Relaxed structures: SiO2

A uniaxial stress strained SiO2 along [100]. Positive strain is tensile. The atoms and the rest of the lattice relaxed, so that the only stress is the imposed one.

SiO2 (I-42d), relaxed in mBEEF (VASP):
{"group": "I-42d", "cell": {"a": 4.999, "c": 7.315}, "sites": [["O", "8d", 0.0844, 0.75, 0.125], ["Si", "4a", 0, 0, 0]]}

SiO2 (I-42d), +1% uniaxial strain along [100], relaxed in HSE06 (VASP):
{"group": "I2_12_12_1", "cell": {"a": 5.06, "b": 5.086, "c": 7.312}, "sites": [["O", "4a", 0.0749, 0.5, 0.75], ["O", "4b", 0.25, 0.1749, 0.5], ["Si", "4c", 0, 0.25, 0.6254]]}

SiO2 (I-42d), +1% uniaxial strain along [100], relaxed in PBEsol (VASP):
{"group": "I2_12_12_1", "cell": {"a": 5.028, "b": 5.052, "c": 7.332}, "sites": [["O", "4a", 0.0881, 0.5, 0.75], ["O", "4b", 0.25, 0.1617, 0.5], ["Si", "4c", 0, 0.25, 0.6253]]}

SiO2 (I-42d), +1% uniaxial strain along [100], relaxed in r2SCAN (VASP):
{"group": "I2_12_12_1", "cell": {"a": 4.989, "b": 5.012, "c": 7.307}, "sites": [["O", "4a", 0.0901, 0.5, 0.75], ["O", "4b", 0.25, 0.1598, 0.5], ["Si", "4c", 0, 0.25, 0.6253]]}

SiO2 (I-42d), +1% uniaxial strain along [100], relaxed in mBEEF (VASP):
{"group": "I2_12_12_1", "cell": {"a": 5.024, "b": 5.05, "c": 7.294}, "sites": [["O", "4a", 0.0792, 0.5, 0.75], ["O", "4b", 0.25, 0.1707, 0.5], ["Si", "4c", 0, 0.25, 0.6254]]}

SiO2 (I-42d), +2% uniaxial strain along [100], relaxed in HSE06 (VASP):
{"group": "I2_12_12_1", "cell": {"a": 5.086, "b": 5.136, "c": 7.293}, "sites": [["O", "4a", 0.0687, 0.5, 0.75], ["O", "4b", 0.25, 0.1808, 0.5], ["Si", "4c", 0, 0.25, 0.6257]]}

SiO2 (I-42d), +2% uniaxial strain along [100], relaxed in PBEsol (VASP):
{"group": "I2_12_12_1", "cell": {"a": 5.055, "b": 5.102, "c": 7.314}, "sites": [["O", "4a", 0.0826, 0.5, 0.75], ["O", "4b", 0.25, 0.167, 0.5], ["Si", "4c", 0, 0.25, 0.6257]]}

SiO2 (I-42d), +2% uniaxial strain along [100], relaxed in r2SCAN (VASP):
{"group": "I2_12_12_1", "cell": {"a": 5.016, "b": 5.062, "c": 7.289}, "sites": [["O", "4a", 0.0847, 0.5, 0.75], ["O", "4b", 0.25, 0.165, 0.5], ["Si", "4c", 0, 0.25, 0.6257]]}

SiO2 (I-42d), +2% uniaxial strain along [100], relaxed in mBEEF (VASP):
{"group": "I2_12_12_1", "cell": {"a": 5.049, "b": 5.1, "c": 7.271}, "sites": [["O", "4a", 0.0737, 0.5, 0.75], ["O", "4b", 0.25, 0.176, 0.5], ["Si", "4c", 0, 0.25, 0.6257]]}

SiO2 (I-42d), +3% uniaxial strain along [100], relaxed in HSE06 (VASP):
{"group": "I2_12_12_1", "cell": {"a": 5.113, "b": 5.187, "c": 7.275}, "sites": [["O", "4a", 0.0624, 0.5, 0.75], ["O", "4b", 0.25, 0.187, 0.5], ["Si", "4c", 0, 0.25, 0.6261]]}

SiO2 (I-42d), +3% uniaxial strain along [100], relaxed in PBEsol (VASP):
{"group": "I2_12_12_1", "cell": {"a": 5.084, "b": 5.152, "c": 7.298}, "sites": [["O", "4a", 0.0764, 0.5, 0.75], ["O", "4b", 0.25, 0.173, 0.5], ["Si", "4c", 0, 0.25, 0.626]]}

SiO2 (I-42d), +3% uniaxial strain along [100], relaxed in r2SCAN (VASP):
{"group": "I2_12_12_1", "cell": {"a": 5.043, "b": 5.111, "c": 7.271}, "sites": [["O", "4a", 0.0791, 0.5, 0.75], ["O", "4b", 0.25, 0.1705, 0.5], ["Si", "4c", 0, 0.25, 0.626]]}

SiO2 (I-42d), +3% uniaxial strain along [100], relaxed in mBEEF (VASP):
{"group": "I2_12_12_1", "cell": {"a": 5.074, "b": 5.15, "c": 7.246}, "sites": [["O", "4a", 0.0681, 0.5, 0.75], ["O", "4b", 0.25, 0.1813, 0.5], ["Si", "4c", 0, 0.25, 0.6261]]}

SiO2 (I-42d), +3% uniaxial strain along [100], other dimensions held, relaxed in HSE06 (VASP):
{"group": "I2_12_12_1", "cell": {"a": 5.035, "b": 5.187, "c": 7.335}, "sites": [["O", "4a", 0.0664, 0.5, 0.75], ["O", "4b", 0.25, 0.1823, 0.5], ["Si", "4c", 0, 0.25, 0.6272]]}

SiO2 (I-42d), +3% uniaxial strain along [100], other dimensions held, relaxed in PBEsol (VASP):
{"group": "I2_12_12_1", "cell": {"a": 5.002, "b": 5.152, "c": 7.353}, "sites": [["O", "4a", 0.0805, 0.5, 0.75], ["O", "4b", 0.25, 0.1682, 0.5], ["Si", "4c", 0, 0.25, 0.6271]]}

SiO2 (I-42d), +3% uniaxial strain along [100], other dimensions held, relaxed in r2SCAN (VASP):
{"group": "I2_12_12_1", "cell": {"a": 4.962, "b": 5.111, "c": 7.325}, "sites": [["O", "4a", 0.083, 0.5, 0.75], ["O", "4b", 0.25, 0.1659, 0.5], ["Si", "4c", 0, 0.25, 0.6271]]}

SiO2 (I-42d), +3% uniaxial strain along [100], other dimensions held, relaxed in mBEEF (VASP):
{"group": "I2_12_12_1", "cell": {"a": 5.0, "b": 5.15, "c": 7.315}, "sites": [["O", "4a", 0.0712, 0.5, 0.75], ["O", "4b", 0.25, 0.1776, 0.5], ["Si", "4c", 0, 0.25, 0.6272]]}
